Tetragonal Ca2TaIr4Si3 from first principles

The starting structure is a calculated one from the Alexandria database (agm004521976).

How was it computed?
r2SCAN: meta-GGA DFT (our DFT code), gave the structure
HSE06: hybrid DFT (our DFT code), relaxed for itself
PBEsol: plane-wave DFT (our DFT code), relaxed for itself
SevenNet-0: machine-learned potential, relaxed for itself

Computing times, on virtual CPUs of a shared AMD EPYC server
Method | k-points | One run
r2SCAN (our DFT code) | 8×8×3 | 65 s on 1 CPU
r2SCAN (VASP) | 8×8×3 | not given
PBEsol (our DFT code) | 8×8×3 | 37 s on 1 CPU
MS2 (VASP) | 8×8×3 | not given
MS-B86bl (VASP) | 8×8×3 | not given
HSE06 (our DFT code) | 8×8×3 | 78 s on 6 CPUs
SevenNet-0 | n/a | under 1 s on 1 CPU
One run is the wall time to compute the 10-atom cell from scratch, at fixed geometry with those k-points, plus any analysis of its bands, orbitals and charges, which differs between methods.

HSE06 tends to make a metal's bands too wide and its moments too large, so a GGA is often nearer to measurement. The density of states is a broadened average over interpolated bands, and can be 20% or more from the value at the Fermi level itself.

Where are the atoms?
The crystal is tetragonal, P-4m2 (No. 115), with a = 4.099 Å, c = 10.410 Å. Its sites are Si 1b (1/2, 1/2, 0), 2g (1/2, 0, 0.3783); Ca 2g (0, 1/2, 0.2627); Ta 1a (0, 0, 0); Ir 1c (1/2, 1/2, 1/2), 1d (0, 0, 1/2), 2g (1/2, 0, 0.1419).

What is known of its stability?
At 0 K, PBEsol finds no imaginary vibration at the zone centre.

What does the calculation predict?
Property | r2SCAN | HSE06 | PBEsol | SevenNet-0
Formation energy (eV/atom) | −0.897 | −0.915 | −0.816 | −0.825
Volume per atom (Å³) | 17.49 | 17.41 | 17.25 | 17.75
Bulk modulus (GPa) | 162 | 163 | 163 | 166
Density of states at E_F (states/eV per atom) | 0.55 | 0.46 | 0.58 | n/a
Shear modulus (GPa) | 64 | 52 | 63 | 38
Debye temperature from elasticity (K) | 317 | 287 | 312 | 245
Highest phonon at Γ (cm⁻¹) | n/a | 431 | 429 | 374

It has no band gap in r2SCAN. It has none in HSE06 either.